Relaxed structures: CrFeB8

Biaxial strain was applied to CrFeB8 in the (001) plane. Positive strain is tensile. Indices refer to the conventional cell of the ordered crystal (P2/m). The atoms and the rest of the lattice relaxed, so that the only stress is the imposed one.

CrFeB8 (P2/m), relaxed in PBEsol (GPAW):
{"group": "P2/m", "cell": {"a": 4.583, "b": 2.923, "c": 5.351, "beta": 90.32}, "sites": [["B", "2m", 0.1627, 0, 0.3697], ["B", "2m", 0.2346, 0, 0.6866], ["B", "2n", 0.2613, 0.5, 0.1814], ["B", "2n", 0.3346, 0.5, 0.87], ["Cr", "1h", 0.5, 0.5, 0.5], ["Fe", "1a", 0, 0, 0]]}

CrFeB8 (P2/m), -2.4% biaxial strain in the (001) plane, relaxed in PBEsol (GPAW):
{"group": "P2/m", "cell": {"a": 4.472, "b": 2.853, "c": 5.388, "beta": 90.17}, "sites": [["B", "2m", 0.1601, 0, 0.3743], ["B", "2m", 0.236, 0, 0.6885], ["B", "2n", 0.2602, 0.5, 0.1835], ["B", "2n", 0.3368, 0.5, 0.8739], ["Cr", "1h", 0.5, 0.5, 0.5], ["Fe", "1a", 0, 0, 0]]}

CrFeB8 (P2/m), -1.2% biaxial strain in the (001) plane, relaxed in PBEsol (GPAW):
{"group": "P2/m", "cell": {"a": 4.527, "b": 2.888, "c": 5.368, "beta": 90.25}, "sites": [["B", "2m", 0.1613, 0, 0.3719], ["B", "2m", 0.2354, 0, 0.6875], ["B", "2n", 0.2607, 0.5, 0.1824], ["B", "2n", 0.3358, 0.5, 0.8719], ["Cr", "1h", 0.5, 0.5, 0.5], ["Fe", "1a", 0, 0, 0]]}

CrFeB8 (P2/m), +1.2% biaxial strain in the (001) plane, relaxed in PBEsol (GPAW):
{"group": "P2/m", "cell": {"a": 4.637, "b": 2.958, "c": 5.337, "beta": 90.36}, "sites": [["B", "2m", 0.1642, 0, 0.3676], ["B", "2m", 0.2339, 0, 0.6857], ["B", "2n", 0.2618, 0.5, 0.1805], ["B", "2n", 0.3334, 0.5, 0.8681], ["Cr", "1h", 0.5, 0.5, 0.5], ["Fe", "1a", 0, 0, 0]]}

CrFeB8 (P2/m), +2.4% biaxial strain in the (001) plane, relaxed in PBEsol (GPAW):
{"group": "P2/m", "cell": {"a": 4.692, "b": 2.993, "c": 5.324, "beta": 90.4}, "sites": [["B", "2m", 0.1656, 0, 0.3655], ["B", "2m", 0.2331, 0, 0.6849], ["B", "2n", 0.2622, 0.5, 0.1797], ["B", "2n", 0.332, 0.5, 0.8664], ["Cr", "1h", 0.5, 0.5, 0.5], ["Fe", "1a", 0, 0, 0]]}

CrFeB8 (P2/m), +2.4% biaxial strain in the (001) plane, other dimensions held, relaxed in PBEsol (GPAW):
{"group": "P2/m", "cell": {"a": 4.692, "b": 2.993, "c": 5.351, "beta": 90.32}, "sites": [["B", "2m", 0.1663, 0, 0.3654], ["B", "2m", 0.2323, 0, 0.6845], ["B", "2n", 0.2632, 0.5, 0.1795], ["B", "2n", 0.3311, 0.5, 0.8661], ["Cr", "1h", 0.5, 0.5, 0.5], ["Fe", "1a", 0, 0, 0]]}
